Relaxed structures: CrFe5Ni6

One point defect at a time was put into CrFe5Ni6: Cr-on-Fe antisite (next to 1 Cr, 3 Fe and 8 Ni); Ni-on-Fe antisite (next to 4 Fe and 8 Ni). The perfect cell has 24 atoms. Its lattice was held, and the atoms relaxed.

CrFe5Ni6 (C2/m), spin-polarized, relaxed in r2SCAN:
{"group": "C2/m", "cell": {"a": 12.326, "b": 5.034, "c": 4.365, "beta": 90.23}, "sites": [["Cr", "2a", 0, 0, 0], ["Fe", "2b", 0, 0.5, 0], ["Fe", "4i", 0.1653, 0.5, 0.333], ["Fe", "4i", 0.1698, 0, 0.3446], ["Ni", "4h", 0, 0.2499, 0.5], ["Ni", "8j", 0.1669, 0.2505, 0.8375]]}

A neutral Cr-on-Fe antisite (next to 1 Cr, 3 Fe and 8 Ni) in CrFe5Ni6 (C2/m), 24-atom cell, spin-polarized, relaxed in r2SCAN (doubtful):
24
Lattice="6.163 -2.5168 0.0553 -0.0565 5.0336 4.3643 -0.0565 -5.0336 4.3643" pbc="T T T"
Cr 0.012 -0.003 0.014
Ni 4.088 -1.271 0.783
Cr 1.958 -0.002 1.441
Ni 6.093 -3.801 2.266
Ni 6.103 -1.235 2.26
Fe 4.014 -2.521 2.931
Fe 4.078 -5.035 2.978
Fe 4.094 -0.005 2.977
Ni 2.003 -3.769 3.637
Ni 2.012 -1.268 3.649
Ni 2.036 1.279 3.634
Fe 6.099 -5.091 4.429
Cr -0.045 -0.001 4.362
Fe -0.028 2.572 4.386
Ni 4.029 -3.778 5.145
Ni 4.059 -1.246 5.119
Ni 4.054 1.263 5.126
Fe 1.969 -2.457 5.808
Fe 2.037 0.002 5.842
Fe 1.967 2.467 5.816
Ni -0.071 -1.256 6.546
Ni -0.071 1.25 6.543
Fe 4.039 -2.509 7.303
Ni 1.964 -1.269 7.993

A neutral Cr-on-Fe antisite (next to 1 Cr, 3 Fe and 8 Ni) in CrFe5Ni6 (C2/m), 24-atom cell, spin-polarized, relaxed in PBEsol (doubtful):
24
Lattice="6.0632 -2.4519 -0.0253 -0.1125 4.9038 4.3368 -0.1125 -4.9038 4.3368" pbc="T T T"
Cr 0.053 -0.001 0.03
Ni 4.026 -1.225 0.707
Fe 1.988 -2.419 1.432
Cr 1.914 0.003 1.404
Ni 6.005 -3.677 2.156
Ni 6 -1.224 2.157
Fe 3.978 -2.452 2.885
Fe 3.938 0.003 2.865
Ni 1.935 -3.676 3.589
Ni 1.92 -1.224 3.605
Ni 1.918 1.224 3.605
Fe -0.107 -2.464 4.341
Cr -0.112 -0.001 4.334
Fe 5.942 0.012 4.31
Ni 3.914 -3.684 5.046
Ni 3.913 -1.228 5.047
Ni 3.913 1.233 5.044
Fe 1.885 -2.484 5.777
Fe 1.86 0 5.76
Ni -0.167 -1.227 6.506
Ni -0.163 1.225 6.505
Fe 3.876 -2.452 7.224
Fe 3.857 -0.004 7.211
Ni 1.821 -1.228 7.925

A neutral Ni-on-Fe antisite (next to 4 Fe and 8 Ni) in CrFe5Ni6 (C2/m), 24-atom cell, spin-polarized, relaxed in r2SCAN:
24
Lattice="6.163 -2.5168 0.0553 -0.0565 5.0336 4.3643 -0.0565 -5.0336 4.3643" pbc="T T T"
Ni 4.097 -1.239 0.761
Fe 2.088 0.01 1.541
Ni -0.022 -1.255 2.166
Ni 6.124 -1.247 2.232
Fe 4.089 -5.032 2.943
Fe 4.031 -2.485 2.894
Ni 4.089 0 2.947
Ni 2.018 -3.77 3.683
Ni 2.027 -1.244 3.671
Ni 2.023 1.247 3.677
Fe -0.04 -2.514 4.334
Cr -0.053 -0.008 4.364
Fe 6.096 -0.006 4.402
Ni 4.045 -3.793 5.122
Ni 4.036 -1.243 5.101
Ni 4.036 1.242 5.101
Fe 1.962 -2.503 5.839
Fe 1.965 2.5 5.847
Fe 2.001 -0.008 5.918
Ni 6.058 -3.792 6.602
Ni 6.071 -1.257 6.594
Fe 3.968 -2.548 7.257
Ni 1.954 -1.268 8.056
Cr 6.045 -2.507 8.774

A neutral Ni-on-Fe antisite (next to 4 Fe and 8 Ni) in CrFe5Ni6 (C2/m), 24-atom cell, spin-polarized, relaxed in PBEsol (doubtful):
24
Lattice="6.0632 -2.4519 -0.0253 -0.1125 4.9038 4.3368 -0.1125 -4.9038 4.3368" pbc="T T T"
Ni 4.025 -1.224 0.712
Fe 1.975 0.004 1.429
Ni -0.055 -1.225 2.164
Ni -0.053 1.231 2.167
Fe 3.961 -4.903 2.876
Fe 3.98 -2.449 2.89
Ni 3.965 0 2.881
Ni 1.927 -3.681 3.598
Ni 1.929 -1.227 3.597
Ni 1.926 1.227 3.602
Cr -0.109 -4.9 4.34
Fe -0.103 -2.447 4.332
Cr -0.109 -0.004 4.337
Fe -0.111 2.447 4.33
Ni 3.913 -3.679 5.048
Ni 3.909 -1.224 5.047
Ni 3.909 1.224 5.049
Fe 1.877 -2.448 5.772
Fe 1.844 -0.004 5.761
Fe 1.875 2.447 5.77
Ni 5.893 -3.684 6.48
Ni 5.891 -1.225 6.478
Fe 3.864 -2.453 7.227
Ni 1.811 -1.224 7.938
